Relaxed structures: AgAl

One point defect at a time was put into AgAl: Al-on-Ag antisite (site 1 of 2); Ne interstitial; O interstitial. The perfect cell has 32 atoms. Its lattice was held, and the atoms relaxed.

A neutral Al-on-Ag antisite (site 1 of 2) in AgAl (P21/m), 32-atom cell, relaxed in r2SCAN:
32
Lattice="-6.6617 6.0229 0.0577 6.6617 6.0229 -0.0577 0.5387 -6.0229 -6.7168" pbc="T T T"
Al 4.973 0.752 -6.189
Al -1.688 -2.258 -6.131
Al -1.661 0.756 -6.132
Al -1.661 3.761 -6.132
Al 0.667 -3.764 -5.59
Ag 0.584 -0.805 -5.503
Ag 0.585 2.259 -5.518
Ag 0.584 5.322 -5.503
Ag 3.377 -0.762 -4.629
Ag -3.284 -0.744 -4.572
Ag -3.351 2.259 -4.593
Ag 3.387 2.259 -4.618
Al 1.448 0.761 -3.409
Al 5.766 2.259 -3.382
Al 1.448 3.757 -3.409
Al 1.451 6.755 -3.355
Al -0.912 -0.744 -3.308
Al -0.926 2.259 -3.337
Al -5.21 3.785 -3.297
Al -0.912 5.261 -3.308
Ag 3.829 3.784 -2.161
Ag -2.832 3.755 -2.088
Ag -2.833 6.756 -2.103
Ag 3.83 6.785 -2.146
Ag -0.046 0.788 -1.175
Ag -0.046 3.73 -1.175
Ag -0.064 6.761 -1.189
Ag -0.064 9.802 -1.189
Al 2.263 2.259 -0.643
Al 2.196 5.271 -0.584
Al 2.186 8.282 -0.573
Al -4.466 5.269 -0.526

A neutral Al-on-Ag antisite (site 1 of 2) in AgAl (P21/m), 32-atom cell, relaxed in PBEsol:
32
Lattice="-6.6302 6.0202 0.028 6.6302 6.0202 -0.028 0.5068 -6.0202 -6.6487" pbc="T T T"
Al -1.702 -2.245 -6.093
Al 4.928 0.74 -6.121
Al -1.663 0.758 -6.087
Al -1.663 3.757 -6.087
Al 0.644 -3.763 -5.532
Ag 0.562 2.258 -5.456
Ag 0.559 -0.807 -5.44
Ag 0.559 5.322 -5.44
Ag 3.353 -0.771 -4.571
Ag -3.34 2.258 -4.565
Ag 3.373 2.258 -4.563
Ag -3.277 -0.734 -4.543
Al 1.439 0.76 -3.401
Al 1.439 3.755 -3.401
Al -0.932 -0.742 -3.257
Al -0.947 2.258 -3.285
Al 5.714 2.258 -3.292
Al -5.187 3.783 -3.296
Al -0.932 5.257 -3.257
Al 1.443 6.753 -3.324
Ag -2.841 3.752 -2.075
Ag 3.788 3.788 -2.125
Ag -2.842 6.747 -2.097
Ag 3.789 6.783 -2.103
Ag -0.053 0.79 -1.171
Ag -0.053 3.725 -1.171
Ag -0.075 6.755 -1.178
Ag -0.075 9.8 -1.178
Al 2.247 2.258 -0.632
Al 2.163 5.263 -0.557
Al -4.467 5.273 -0.529
Al 2.153 8.278 -0.549

A neutral Ne interstitial in AgAl (P21/m), 32-atom cell, relaxed in r2SCAN:
33
Lattice="-6.6617 6.0229 0.0577 6.6617 6.0229 -0.0577 0.5387 -6.0229 -6.7168" pbc="T T T"
Al -1.664 -2.233 -6.172
Al -1.664 0.727 -6.172
Al 4.97 0.991 -5.871
Al -1.691 3.526 -5.813
Ag 0.563 -3.794 -5.566
Ag 0.57 -0.753 -5.604
Ag 0.563 2.288 -5.566
Ag 0.75 5.27 -5.483
Ag 3.37 -0.753 -4.699
Ag 3.259 2.381 -4.592
Ag -3.223 -0.753 -4.537
Ag -3.403 2.136 -4.535
Al 1.444 0.742 -3.575
Al -5.218 3.775 -3.517
Al -0.867 -0.753 -3.372
Al 5.719 2.297 -3.371
Al 1.377 3.791 -3.377
Al -0.972 5.27 -3.381
Al 1.377 6.749 -3.377
Al -0.943 2.22 -3.314
Ag 3.746 3.692 -2.198
Ag 3.746 6.848 -2.198
Ag -2.917 3.761 -2.13
Ag -2.917 6.779 -2.13
Ag 0.268 0.886 -1.3
Ag 0.268 9.654 -1.3
Ag -0.128 3.763 -1.247
Ag -0.128 6.777 -1.247
Al 2.133 5.27 -0.654
Ne 5.093 5.27 -0.723
Al 2.271 2.361 -0.502
Al -4.401 5.27 -0.491
Al 2.271 8.179 -0.502

A neutral Ne interstitial in AgAl (P21/m), 32-atom cell, relaxed in PBEsol:
33
Lattice="-6.6302 6.0202 0.028 6.6302 6.0202 -0.028 0.5068 -6.0202 -6.6487" pbc="T T T"
Al -1.675 -2.216 -6.128
Al -1.675 0.711 -6.128
Al 4.956 1.01 -5.848
Al -1.674 3.505 -5.82
Ag 0.556 -3.761 -5.488
Ag 0.55 -0.753 -5.518
Ag 0.556 2.256 -5.488
Ag 0.706 5.268 -5.43
Ag 3.373 -0.753 -4.649
Ag -3.227 -0.753 -4.513
Ag -3.377 2.15 -4.52
Ag 3.253 2.366 -4.548
Al 1.45 0.735 -3.509
Al -5.181 3.78 -3.481
Al 1.372 3.779 -3.372
Al 1.372 6.757 -3.372
Al -0.893 -0.753 -3.298
Al -0.958 2.22 -3.264
Al 5.672 2.295 -3.292
Al -0.976 5.268 -3.326
Ag 3.701 3.678 -2.168
Ag 3.701 6.857 -2.168
Ag -2.901 3.765 -2.121
Ag -2.901 6.77 -2.121
Ag 0.201 0.892 -1.267
Ag 0.201 9.644 -1.267
Ag -0.121 3.772 -1.235
Ag -0.121 6.763 -1.235
Ne 4.992 5.268 -0.67
Al 2.111 5.268 -0.624
Al 2.231 2.34 -0.503
Al -4.423 5.268 -0.527
Al 2.231 8.195 -0.503

A neutral O interstitial in AgAl (P21/m), 32-atom cell, relaxed in r2SCAN:
33
Lattice="-6.6617 6.0229 0.0577 6.6617 6.0229 -0.0577 0.5387 -6.0229 -6.7168" pbc="T T T"
O 4.102 -0.753 -6.387
Al 5.075 0.805 -6.325
Al -1.587 3.712 -6.268
Al -1.607 -2.256 -6.133
Al -1.607 0.75 -6.133
Ag 0.661 -3.744 -5.575
Ag 0.661 2.238 -5.575
Ag 0.595 -0.753 -5.511
Ag 0.639 5.27 -5.542
Ag 3.427 2.216 -4.719
Ag -3.235 2.301 -4.661
Ag -3.216 -0.753 -4.606
Ag 3.211 -0.753 -4.301
Al 5.79 2.186 -3.453
Al 1.518 3.775 -3.459
Al 1.518 6.765 -3.459
Al 1.453 0.857 -3.397
Al -0.872 2.332 -3.395
Al -0.857 5.27 -3.353
Al -0.862 -0.753 -3.3
Al -5.209 3.66 -3.34
Ag 3.9 3.667 -2.293
Ag -2.762 0.85 -2.235
Ag -2.764 3.761 -2.047
Ag -2.764 6.779 -2.047
Ag -0.004 0.76 -1.239
Ag 0.009 3.788 -1.228
Ag 0.009 6.752 -1.228
Ag -0.004 9.781 -1.239
Al 2.212 5.27 -0.907
Al 2.246 2.257 -0.653
Al 2.246 8.283 -0.653
Al -4.422 5.27 -0.518

A neutral O interstitial in AgAl (P21/m), 32-atom cell, relaxed in PBEsol:
33
Lattice="-6.6302 6.0202 0.028 6.6302 6.0202 -0.028 0.5068 -6.0202 -6.6487" pbc="T T T"
O 4.068 -0.753 -6.313
Al 5.049 0.807 -6.233
Al -1.581 3.708 -6.205
Al -1.607 -2.25 -6.089
Al -1.607 0.745 -6.089
Ag 0.634 -3.74 -5.511
Ag 0.587 -0.753 -5.459
Ag 0.634 2.235 -5.511
Ag 0.616 5.268 -5.485
Ag 3.407 2.214 -4.653
Ag -3.214 -0.753 -4.582
Ag -3.223 2.301 -4.625
Ag 3.208 -0.753 -4.255
Al 1.501 3.766 -3.451
Al 1.501 6.769 -3.451
Al 1.443 0.835 -3.383
Al 5.741 2.201 -3.36
Al -5.187 3.68 -3.355
Al -0.892 -0.753 -3.258
Al -0.889 2.314 -3.332
Al -0.887 5.268 -3.311
Ag -2.782 0.841 -2.219
Ag 3.848 3.674 -2.247
Ag -2.781 3.748 -2.039
Ag -2.781 6.787 -2.039
Ag -0.008 0.763 -1.233
Ag -0.005 3.783 -1.229
Ag -0.005 6.753 -1.229
Ag -0.008 9.773 -1.233
Al 2.167 5.268 -0.863
Al 2.218 2.265 -0.617
Al 2.218 8.271 -0.617
Al -4.421 5.268 -0.539
